Relaxed structures: Sc4C3

In Sc4C3, one Sc atom in 16 was replaced by Sr or Bi. All runs used one cell of 28 atoms, in which the atoms and the lattice relaxed.

Sc4C3 (I-43d), relaxed in optPBE-vdW (VASP):
{"group": "I-43d", "cell": {"a": 7.232}, "sites": [["C", "12b", 0, 0.25, 0.875], ["Sc", "16c", 0.0493, 0.4507, 0.5493]]}

Sr substituting for Sc in Sc4C3 (I-43d), 1 in 16, relaxed in r2SCAN (VASP):
{"group": "R3", "cell": {"a": 10.367, "c": 12.589}, "sites": [["C", "9b", 0.0335, 0.8013, 0.7096], ["C", "9b", 0.0374, 0.2038, 0.4595], ["C", "9b", 0.0384, 0.2155, 0.9629], ["C", "9b", 0.0452, 0.8443, 0.2053], ["Sc", "3a", 0, 0, 0.0506], ["Sc", "3a", 0, 0, 0.3009], ["Sc", "3a", 0, 0, 0.5457], ["Sc", "9b", 0.1293, 0.3551, 0.3151], ["Sc", "9b", 0.1302, 0.7686, 0.0666], ["Sc", "9b", 0.1349, 0.7729, 0.565], ["Sc", "9b", 0.139, 0.3715, 0.8153], ["Sr", "3a", 0, 0, 0.8048]]}

Sr substituting for Sc in Sc4C3 (I-43d), 1 in 16, relaxed in PBEsol (VASP):
{"group": "R3", "cell": {"a": 10.24, "c": 12.471}, "sites": [["C", "9b", 0.0346, 0.8031, 0.709], ["C", "9b", 0.0383, 0.2042, 0.4592], ["C", "9b", 0.0386, 0.2162, 0.9635], ["C", "9b", 0.045, 0.8435, 0.2055], ["Sc", "3a", 0, 0, 0.0519], ["Sc", "3a", 0, 0, 0.3023], ["Sc", "3a", 0, 0, 0.548], ["Sc", "9b", 0.1282, 0.3571, 0.3146], ["Sc", "9b", 0.1294, 0.7657, 0.0662], ["Sc", "9b", 0.1337, 0.77, 0.5644], ["Sc", "9b", 0.1372, 0.3725, 0.8149], ["Sr", "3a", 0, 0, 0.8059]]}

Sr substituting for Sc in Sc4C3 (I-43d), 1 in 16, relaxed in optPBE-vdW (VASP):
{"group": "R3", "cell": {"a": 10.39, "c": 12.612}, "sites": [["C", "9b", 0.0333, 0.8009, 0.7098], ["C", "9b", 0.0373, 0.2037, 0.4593], ["C", "9b", 0.0381, 0.2154, 0.963], ["C", "9b", 0.0448, 0.8439, 0.2055], ["Sc", "3a", 0, 0, 0.0505], ["Sc", "3a", 0, 0, 0.3009], ["Sc", "3a", 0, 0, 0.5457], ["Sc", "9b", 0.1292, 0.3549, 0.3151], ["Sc", "9b", 0.1302, 0.7687, 0.0665], ["Sc", "9b", 0.1346, 0.7731, 0.565], ["Sc", "9b", 0.1389, 0.3714, 0.8154], ["Sr", "3a", 0, 0, 0.8044]]}

Bi substituting for Sc in Sc4C3 (I-43d), 1 in 16, relaxed in r2SCAN (VASP):
{"group": "R3", "cell": {"a": 10.257, "c": 12.704}, "sites": [["Bi", "3a", 0, 0, 0.7926], ["C", "9b", 0.0372, 0.2257, 0.9699], ["C", "9b", 0.0419, 0.8244, 0.7049], ["C", "9b", 0.0452, 0.8381, 0.2068], ["C", "9b", 0.0456, 0.2079, 0.4589], ["Sc", "3a", 0, 0, 0.0376], ["Sc", "3a", 0, 0, 0.2953], ["Sc", "3a", 0, 0, 0.5448], ["Sc", "9b", 0.129, 0.3609, 0.3174], ["Sc", "9b", 0.1341, 0.7665, 0.0693], ["Sc", "9b", 0.1368, 0.3731, 0.8172], ["Sc", "9b", 0.137, 0.7726, 0.5656]]}

Bi substituting for Sc in Sc4C3 (I-43d), 1 in 16, relaxed in PBEsol (VASP):
{"group": "R3", "cell": {"a": 10.153, "c": 12.552}, "sites": [["Bi", "3a", 0, 0, 0.7955], ["C", "9b", 0.0372, 0.2253, 0.9696], ["C", "9b", 0.0414, 0.8231, 0.7052], ["C", "9b", 0.0446, 0.2079, 0.4591], ["C", "9b", 0.0454, 0.8389, 0.2064], ["Sc", "3a", 0, 0, 0.0411], ["Sc", "3a", 0, 0, 0.2976], ["Sc", "3a", 0, 0, 0.5467], ["Sc", "9b", 0.1282, 0.3621, 0.3165], ["Sc", "9b", 0.132, 0.7637, 0.0682], ["Sc", "9b", 0.1351, 0.3739, 0.8166], ["Sc", "9b", 0.1357, 0.7703, 0.5649]]}

Bi substituting for Sc in Sc4C3 (I-43d), 1 in 16, relaxed in optPBE-vdW (VASP):
{"group": "R3", "cell": {"a": 10.295, "c": 12.709}, "sites": [["Bi", "3a", 0, 0, 0.7943], ["C", "9b", 0.0372, 0.2247, 0.9692], ["C", "9b", 0.0407, 0.8208, 0.7054], ["C", "9b", 0.0441, 0.2074, 0.459], ["C", "9b", 0.0452, 0.8391, 0.2065], ["Sc", "3a", 0, 0, 0.0398], ["Sc", "3a", 0, 0, 0.2961], ["Sc", "3a", 0, 0, 0.545], ["Sc", "9b", 0.1289, 0.3601, 0.317], ["Sc", "9b", 0.1332, 0.7664, 0.0689], ["Sc", "9b", 0.1369, 0.7729, 0.5652], ["Sc", "9b", 0.137, 0.3729, 0.8172]]}
